Crystal record: Sc4Zn3AgSn4 (Imm2)

This crystal was modelled from ScZnSn (P63/mmc) by replacing 25% of the Zn by Cd in an ordered pattern, then replacing Cd by Ag.

How was it computed?
The DFT code relaxed the cell in r2SCAN, with the DFT code's soft PAW datasets, plane waves to 500 eV, Gaussian smearing of 0.1 eV. A copy was also relaxed with the hybrid HSE06 and PBEsol.

Computing times, on virtual CPUs of a shared AMD EPYC server
Method | k-points | One run
r2SCAN | 7×7×7 | 3.3 min on 1 CPU
PBEsol | 7×7×7 | 2.3 min on 1 CPU
r2SCAN+D3(BJ) | 7×7×7 | 60 s on 2 CPUs
HSE06 | 7×7×7 | 66 s on 16 CPUs
One run is the wall time to compute the 12-atom cell from scratch, at fixed geometry with those k-points, plus any analysis of its bands, orbitals and charges, which differs between methods.

A machine-learned potential finds that this structure, once disturbed, distorts and gains at least 9 meV per atom. HSE06 tends to make a metal's bands too wide and its moments too large, so a GGA is often nearer to measurement. The density of states is a broadened average over interpolated bands, and can be 20% or more from the value at the Fermi level itself.

Where are the atoms?
The crystal is orthorhombic (Imm2). Its primitive cell in POSCAR format:
Sc4Zn3AgSn4
1.0
-4.6038 0 0
0 7.9638 0
-2.3019 -3.9819 -6.5895
Sc Ag Zn Sn
4 1 3 4
Direct
0.9999 0.9947 0.0002
0.4995 0.5068 0.0009
0.2501 0.7445 0.4998
0.7505 0.2559 0.4991
0.125 0.2089 0.75
0.625 0.7067 0.75
0.8681 0.7988 0.2637
0.3819 0.2851 0.2363
0.3744 0.9591 0.2511
0.8756 0.4579 0.2489
0.625 0.0363 0.75
0.125 0.5454 0.75

What is known of its stability?
At 0 K, r2SCAN finds it unstable, with imaginary vibration at the zone centre (down to 66i cm⁻¹).

What does the calculation predict?
Formation energy (eV/atom): r2SCAN gives −0.469, HSE06 gives −0.475, PBEsol gives −0.495
Volume per atom (Å³): r2SCAN gives 20.13, HSE06 gives 20.28, PBEsol gives 19.56
Density of states within 0.4 eV of E_F (states/eV per atom): r2SCAN gives 0.40, HSE06 gives 0.33, PBEsol gives 0.43
Highest phonon at Γ (cm⁻¹): r2SCAN gives 227, PBEsol gives 232

It has no band gap in r2SCAN, and the states at the Fermi level are mainly Sc d. It has none in HSE06 either.